Crystal record: RbKCsTiOF5 (Imm2)

RbKCsTiOF5 was built from K2NaTiOF5 (I4mm) by replacing 50% of the K by Rb in an ordered pattern, then replacing Na by Cs.

Structure relaxed by HSE06 in our DFT code. Also run on that structure: the hybrid DD-r2SCANH+SOC (our DFT code). Relaxed separately: r2SCAN (our DFT code).

Computing times, on virtual CPUs of a shared AMD EPYC server
Method | k-points | One run
HSE06 (our DFT code) | 6×6×6 | 59 s on 6 CPUs
r2SCAN (our DFT code) | 6×6×6 | 89 s on 1 CPU
SCAN (VASP) | 6×6×6 | not given
v2-sregTM (VASP) | 6×6×6 | not given
DD-r2SCANH+SOC (our DFT code) | 3×3×3 | 2.7 min on 4 CPUs
One run is the wall time to compute the 10-atom cell from scratch, at fixed geometry with those k-points, plus any analysis of its bands, orbitals and charges, which differs between methods. One run of DD-r2SCANH+SOC (our DFT code) leaves out the run for its permittivity.

The cell's proportions changed by 24% as it relaxed. A machine-learned potential finds that this structure, once disturbed, distorts and gains at least 31 meV per atom. DD-r2SCANH is a dielectric-dependent global hybrid on r2SCAN, whose share of exact exchange is 1/ε∞. By the cell's electronic permittivity in r2SCAN, 1/ε∞ is 47.2%.

The crystal is orthorhombic (Imm2). Its primitive cell in fractional coordinates:
a, b, c = 6.789, 6.789, 6.789 Å; α, β, γ = 113.99°, 127.56°, 89.07°
O 0.9366 0.9366 0
F 0.5434 0.5434 0
F 0.9704 0.9181 0.4114
F 0.9704 0.5589 0.0523
F 0.5067 0.5589 0.5886
F 0.5067 0.9181 0.9477
Cs 0.2509 0.2509 0
Rb 0.4646 0.9646 0.5
K 0.0609 0.5609 0.5
Ti 0.7623 0.7623 0

Cs has 5 F at 2.83 to 2.87 and 1 O at 3.04 Å; Rb has 4 F at 3.02 and 2 O at 3.01 Å; K has 6 F at 2.70 to 3.00 Å.

Band gap (eV): HSE06 gives 6.30, r2SCAN gives 4.66, DD-r2SCANH+SOC gives 9.31
Formation energy (eV/atom): HSE06 gives −3.084, r2SCAN gives −3.202
Volume per atom (Å³): HSE06 gives 21.47, r2SCAN gives 21.06
Highest TO phonon at Γ (cm⁻¹): HSE06 gives 888, r2SCAN gives 855

In HSE06 the gap is nearly direct.

At 0 K, HSE06 finds it unstable, with imaginary vibration at the zone centre (down to 64i cm⁻¹).